Relaxed structures: Ga2Te5

In Ga2Te5, a fraction x of the Ga atoms was replaced by Al. Every composition used one cell of 7 atoms with 2 of these sites, and the atoms and the lattice relaxed.

Ga2Te5 (I4/m), relaxed in PBEsol+D3(BJ)-ATM (our DFT code):
{"group": "I4/m", "cell": {"a": 7.667, "c": 6.683}, "sites": [["Ga", "4d", 0, 0.5, 0.25], ["Te", "2a", 0, 0, 0], ["Te", "8h", 0.1683, 0.7058, 0.5]]}

Ga2Te5 (I4/m), relaxed in SCAN+rVV10 (VASP):
{"group": "I4/m", "cell": {"a": 7.988, "c": 6.864}, "sites": [["Ga", "4d", 0, 0.5, 0.25], ["Te", "2a", 0, 0, 0], ["Te", "8h", 0.17, 0.6862, 0.5]]}

AlGaTe5 (I-4), relaxed in PBEsol+D3(BJ)-ATM (our DFT code):
{"group": "I-4", "cell": {"a": 7.68, "c": 6.699}, "sites": [["Al", "2c", 0, 0.5, 0.25], ["Ga", "2d", 0, 0.5, 0.75], ["Te", "2a", 0, 0, 0], ["Te", "8g", 0.1684, 0.7045, 0.5004]]}

AlGaTe5 (I-4), relaxed in r2SCAN+D4 (our DFT code):
{"group": "I-4", "cell": {"a": 8.057, "c": 6.881}, "sites": [["Al", "2c", 0, 0.5, 0.25], ["Ga", "2d", 0, 0.5, 0.75], ["Te", "2a", 0, 0, 0], ["Te", "8g", 0.1702, 0.682, 0.5001]]}

AlGaTe5 (I-4), relaxed in SCAN+rVV10 (VASP):
{"group": "I-4", "cell": {"a": 8.017, "c": 6.877}, "sites": [["Al", "2c", 0, 0.5, 0.25], ["Ga", "2d", 0, 0.5, 0.75], ["Te", "2a", 0, 0, 0], ["Te", "8g", 0.1702, 0.6842, 0.5]]}

Al2Te5 (I4/m), relaxed in PBEsol+D3(BJ)-ATM (our DFT code):
{"group": "I4/m", "cell": {"a": 7.695, "c": 6.714}, "sites": [["Al", "4d", 0, 0.5, 0.25], ["Te", "2a", 0, 0, 0], ["Te", "8h", 0.1684, 0.7031, 0.5]]}
